SrAu2Zn (R-3m)

This crystal was built from SrRh2Zn (R-3m) by replacing Rh by Au.

Structure relaxed by r2SCAN in a DFT program. Relaxed separately: the hybrid HSE06.

Computing times, on virtual CPUs of a shared AMD EPYC server
Method | k-points | One run
r2SCAN | 10×10×10 | 46 s on 1 CPU
r2SCAN+D3(BJ)-ATM | 10×10×10 | 27 s on 1 CPU
HSE03+SOC | 8×8×8 | 85 s on 16 CPUs
HSE06 | 8×8×8 | 32 s on 6 CPUs
One run is the wall time to compute the 4-atom cell from scratch, at fixed geometry with those k-points, plus any analysis of its bands, orbitals and charges, which differs between methods.

The plasma energy is the unscreened one, from the bands' slopes on the Fermi surface, which was sampled on a fine grid of its own, and not on the k-mesh. It is not the plasmon's energy, which is shifted by transitions between bands. Among metals that have been measured, Drude fits to optical data mostly come within 10% of such values for simple and noble metals. They are up to about 40% lower for transition metals and their compounds, and lower still for strongly correlated ones. The mean over directions is a root mean square, and can be far from the value in any one direction: here the values in the basal plane and along c differ by a factor of up to 2.0. Spin-orbit coupling can matter with Au: in tests on metals with 5d elements, it lowered the plasma energy by 5% typically and 17% at most. The resistivity is only the part that phonons cause in a perfect, ordered crystal, by the Boltzmann equation with harmonic phonons and no thermal expansion. In tests, half of 74 compounds measured 1.1 to 2 times r2SCAN's value, or 1.2 to 2.1 times PBEsol's, in part from their defects. A quarter measured more, carbides often several times as much, and a few about a third less than was computed. Spin-orbit coupling is left out, and can matter with Au: in tests with Ta, W, Re, Ir and Pt, leaving it out put the resistivity 4 to 36% low. The mean over directions is the inverse of the mean conductivity, and is near a polycrystal's value. HSE06 tends to make a metal's bands too wide and its moments too large, so a GGA is often nearer to measurement.

The crystal is trigonal (R-3m). Its primitive cell in extended XYZ format, in Å:
4
Lattice="-4.5257 0 0 2.2629 -3.9194 0 2.2629 1.3065 5.2795" pbc="T T T"
Zn 2.263 -1.306 2.64
Sr 0 0 0
Au 0 0 3.253
Au 0 -2.613 2.027

Formation energy (eV/atom): r2SCAN gives −0.610, HSE06 gives −0.554
Volume per atom (Å³): r2SCAN gives 23.41, HSE06 gives 23.97
Resistivity from phonons at 300 K (mean over directions), in μΩ cm: r2SCAN gives 12.7
Drude plasma energy (mean over directions), in eV: r2SCAN gives 6.01

It has no band gap in r2SCAN. It has none in HSE03+SOC or HSE06 either.

At 0 K, r2SCAN finds no imaginary vibration in a supercell of 256 atoms.